Relaxed structures: FePd4Ni4

In FePd4Ni4, every Ni atom was replaced by Mn, Co or Pt. Each began in the structure of FePd4Ni4, and the atoms and the lattice relaxed within its symmetry.

FePd4Mn4 (C2/m), spin-polarized, not the ground state, relaxed in r2SCAN (doubtful: it relaxed to a cell whose proportions differ from the given one's by over 8%):
{"group": "C2/m", "cell": {"a": 8.111, "b": 4.108, "c": 8.2, "beta": 99.92}, "sites": [["Fe", "2a", 0, 0, 0], ["Mn", "4i", 0.1629, 0.5, 0.5665], ["Mn", "4i", 0.1644, 0.5, 0.2156], ["Pd", "4i", 0.0053, 0, 0.3264], ["Pd", "4i", 0.1688, 0.5, 0.8931]]}

FePd4Co4 (C2/m), spin-polarized, relaxed in r2SCAN:
{"group": "C2/m", "cell": {"a": 8.279, "b": 3.798, "c": 7.834, "beta": 107.57}, "sites": [["Co", "4i", 0.1732, 0.5, 0.5502], ["Co", "4i", 0.1776, 0.5, 0.237], ["Fe", "2a", 0, 0, 0], ["Pd", "4i", 0.0052, 0, 0.3333], ["Pd", "4i", 0.1622, 0.5, 0.8913]]}

FePd4Pt4 (C2/m), spin-polarized, relaxed in r2SCAN:
{"group": "C2/m", "cell": {"a": 8.75, "b": 3.909, "c": 8.235, "beta": 108.47}, "sites": [["Fe", "2a", 0, 0, 0], ["Pd", "4i", 0.0046, 0, 0.6736], ["Pd", "4i", 0.1708, 0.5, 0.8912], ["Pt", "4i", 0.1579, 0.5, 0.214], ["Pt", "4i", 0.1669, 0.5, 0.5537]]}

FePd4Pt4 (C2/m), held on the lattice of FePd4Ni4, spin-polarized, relaxed in PBEsol:
{"group": "C2/m", "cell": {"a": 8.114, "b": 3.732, "c": 7.767, "beta": 106.8}, "sites": [["Fe", "2a", 0, 0, 0], ["Pd", "4i", 0.0049, 0, 0.6736], ["Pd", "4i", 0.1707, 0.5, 0.8932], ["Pt", "4i", 0.1583, 0.5, 0.2146], ["Pt", "4i", 0.1674, 0.5, 0.5562]]}

FePd4Pt4 (C2/m), held on the lattice of FePd4Ni4, spin-polarized, relaxed in r2SCAN:
{"group": "C2/m", "cell": {"a": 8.172, "b": 3.762, "c": 7.834, "beta": 106.42}, "sites": [["Fe", "2a", 0, 0, 0], ["Pd", "4i", 0.0053, 0, 0.6737], ["Pd", "4i", 0.1709, 0.5, 0.8927], ["Pt", "4i", 0.1581, 0.5, 0.2147], ["Pt", "4i", 0.1672, 0.5, 0.5555]]}
